Relaxed structures: Cd8S5SeTe2

In Cd8S5SeTe2, one Cd atom in 16 (site 1 of 6) was replaced by Mn, Cu or Hg. All runs used one cell of 32 atoms, in which the atoms and the lattice relaxed.

Mn substituting for Cd (site 1 of 6) in Cd8S5SeTe2 (Pmm2), 1 in 16, spin-polarized, relaxed in r2SCAN:
32
Lattice="8.6117 0 0 0 -8.6124 0 -4.3059 0 -12.0035" pbc="T T T"
Te 4.306 -6.547 -10.613
Te 4.306 -2.066 -10.613
Te 0 -6.436 -10.529
Te 0 -2.176 -10.529
Cd -2.186 -6.391 -8.791
Cd 2.186 -6.391 -8.791
Cd -2.186 -2.221 -8.791
Cd 2.186 -2.221 -8.791
S -2.175 -4.306 -7.301
S 2.175 -4.306 -7.301
Se -2.165 0 -7.321
Se 2.165 0 -7.321
Cd 0 -4.306 -5.917
Cd 4.306 -4.306 -5.855
Cd 0 0 -5.811
Cd 4.306 0 -5.777
S 0 -6.434 -4.474
S 0 -2.179 -4.474
S 4.306 -6.443 -4.426
S 4.306 -2.169 -4.426
Cd 2.136 -6.461 -3.064
Cd 6.476 -6.461 -3.064
Cd 2.136 -2.152 -3.064
Cd 6.476 -2.152 -3.064
S 2.142 -4.306 -1.692
S 6.469 -4.306 -1.692
S 2.096 0 -1.645
S 6.516 0 -1.645
Mn 0 0 -0.397
Cd 0 -4.306 -0.267
Cd 4.306 -4.306 -0.327
Cd 4.306 0 -0.274

Mn substituting for Cd (site 1 of 6) in Cd8S5SeTe2 (Pmm2), 1 in 16, spin-polarized, relaxed in PBEsol:
32
Lattice="8.5131 0 0 0 -8.5122 0 -4.2565 0 -11.9127" pbc="T T T"
Te 4.257 -6.505 -10.556
Te 4.257 -2.007 -10.556
Te 0 -6.356 -10.445
Te 0 -2.156 -10.445
Cd -2.171 -6.315 -8.732
Cd 2.171 -6.315 -8.732
Cd -2.171 -2.197 -8.732
Cd 2.171 -2.197 -8.732
S -2.156 -4.256 -7.252
S 2.156 -4.256 -7.252
Se -2.144 0 -7.273
Se 2.144 0 -7.273
Cd 0 -4.256 -5.881
Cd 4.257 -4.256 -5.805
Cd 0 0 -5.773
Cd 4.257 0 -5.729
S 0 -6.359 -4.443
S 4.257 -6.369 -4.384
S 0 -2.154 -4.443
S 4.257 -2.143 -4.384
Cd 2.107 -6.389 -3.032
Cd 6.406 -6.389 -3.032
Cd 2.107 -2.123 -3.032
Cd 6.406 -2.123 -3.032
S 2.114 -4.256 -1.671
S 6.399 -4.256 -1.671
S 2.062 0 -1.613
S 6.451 0 -1.613
Mn 0 0 -0.42
Cd 4.257 -4.256 -0.327
Cd 4.257 0 -0.263
Cd 0 -4.256 -0.249

Cu substituting for Cd (site 1 of 6) in Cd8S5SeTe2 (Pmm2), 1 in 16, relaxed in r2SCAN:
32
Lattice="8.5047 0 0 0 -8.4723 0 -4.2524 0 -12.1807" pbc="T T T"
Te 4.252 -6.525 -10.837
Te 4.252 -1.947 -10.837
Te 0 -6.349 -10.687
Te 0 -2.124 -10.687
Cd -2.182 -6.292 -8.942
Cd 2.182 -6.292 -8.942
Cd -2.182 -2.18 -8.942
Cd 2.182 -2.18 -8.942
S -2.167 -4.236 -7.429
S 2.167 -4.236 -7.429
Se -2.147 0 -7.438
Se 2.147 0 -7.438
Cd 0 -4.236 -6.031
Cd 4.252 -4.236 -5.913
Cd 0 0 -5.902
Cd 4.252 0 -5.846
S 0 -6.323 -4.548
S 4.252 -6.343 -4.46
S 0 -2.149 -4.548
S 4.252 -2.129 -4.46
Cd 2.09 -6.4 -3.077
Cd 6.414 -6.4 -3.077
Cd 2.09 -2.072 -3.077
Cd 6.414 -2.072 -3.077
S 2.117 -4.236 -1.713
S 6.388 -4.236 -1.713
S 1.99 0 -1.593
S 6.515 0 -1.593
Cu 0 0 -0.382
Cd 0 -4.236 -0.299
Cd 4.252 -4.236 -0.323
Cd 4.252 0 -0.346

Cu substituting for Cd (site 1 of 6) in Cd8S5SeTe2 (Pmm2), 1 in 16, relaxed in PBEsol:
32
Lattice="8.414 0 0 0 -8.3797 0 -4.207 0 -12.0887" pbc="T T T"
Te 4.207 -6.47 -10.76
Te 4.207 -1.91 -10.76
Te 0 -6.281 -10.604
Te 0 -2.099 -10.604
Cd -2.165 -6.221 -8.878
Cd 2.165 -6.221 -8.878
Cd -2.165 -2.158 -8.878
Cd 2.165 -2.158 -8.878
S -2.145 -4.19 -7.376
S 2.145 -4.19 -7.376
Se -2.123 0 -7.385
Se 2.123 0 -7.385
Cd 0 -4.19 -5.989
Cd 4.207 -4.19 -5.873
Cd 0 0 -5.855
Cd 4.207 0 -5.801
S 0 -6.252 -4.511
S 0 -2.128 -4.511
S 4.207 -6.272 -4.426
S 4.207 -2.108 -4.426
Cd 2.069 -6.329 -3.052
Cd 6.345 -6.329 -3.052
Cd 2.069 -2.05 -3.052
Cd 6.345 -2.05 -3.052
S 2.092 -4.19 -1.692
S 6.322 -4.19 -1.692
S 1.965 0 -1.575
S 6.449 0 -1.575
Cu 0 0 -0.401
Cd 0 -4.19 -0.282
Cd 4.207 -4.19 -0.316
Cd 4.207 0 -0.343

Hg substituting for Cd (site 1 of 6) in Cd8S5SeTe2 (Pmm2), 1 in 16, relaxed in r2SCAN:
32
Lattice="8.6425 0 0 0 -8.647 0 -4.3213 0 -12.0274" pbc="T T T"
Te 0 -6.48 -10.569
Te 4.321 -6.428 -10.55
Te 0 -2.167 -10.569
Te 4.321 -2.219 -10.55
Cd -2.149 -6.414 -8.784
Cd 2.149 -6.414 -8.784
Cd -2.149 -2.233 -8.784
Cd 2.149 -2.233 -8.784
S -2.158 -4.324 -7.3
S 2.158 -4.324 -7.3
Se -2.16 0 -7.332
Se 2.16 0 -7.332
Cd 0 -4.324 -5.894
Cd 4.321 -4.324 -5.898
Cd 0 0 -5.804
Cd 4.321 0 -5.805
S 0 -6.462 -4.473
S 4.321 -6.462 -4.475
S 0 -2.185 -4.473
S 4.321 -2.185 -4.475
Cd 2.16 -6.488 -3.094
Cd 6.483 -6.488 -3.094
Cd 2.16 -2.159 -3.094
Cd 6.483 -2.159 -3.094
S 2.169 -4.324 -1.721
S 6.473 -4.324 -1.721
S 2.16 0 -1.712
S 6.482 0 -1.712
Cd 0 -4.324 -0.369
Cd 4.321 -4.324 -0.314
Cd 4.321 0 -0.319
Hg 0 0 -0.209

Hg substituting for Cd (site 1 of 6) in Cd8S5SeTe2 (Pmm2), 1 in 16, relaxed in PBEsol:
32
Lattice="8.5515 0 0 0 -8.5563 0 -4.2758 0 -11.9444" pbc="T T T"
Te 0 -6.411 -10.495
Te 4.276 -6.36 -10.477
Te 4.276 -2.196 -10.477
Te 0 -2.145 -10.495
Cd -2.128 -6.342 -8.726
Cd 2.128 -6.342 -8.726
Cd -2.128 -2.214 -8.726
Cd 2.128 -2.214 -8.726
Se -2.138 0 -7.289
Se 2.138 0 -7.289
S -2.135 -4.278 -7.249
S 2.135 -4.278 -7.249
Cd 0 -4.278 -5.852
Cd 4.276 -4.278 -5.858
Cd 0 0 -5.767
Cd 4.276 0 -5.769
S 0 -6.395 -4.441
S 4.276 -6.395 -4.444
S 0 -2.161 -4.441
S 4.276 -2.161 -4.444
Cd 2.138 -6.42 -3.07
Cd 6.414 -6.42 -3.07
Cd 2.138 -2.136 -3.07
Cd 6.414 -2.136 -3.07
S 2.147 -4.278 -1.705
S 6.405 -4.278 -1.705
S 2.135 0 -1.693
S 6.416 0 -1.693
Cd 0 -4.278 -0.362
Cd 4.276 -4.278 -0.31
Cd 4.276 0 -0.312
Hg 0 0 -0.216
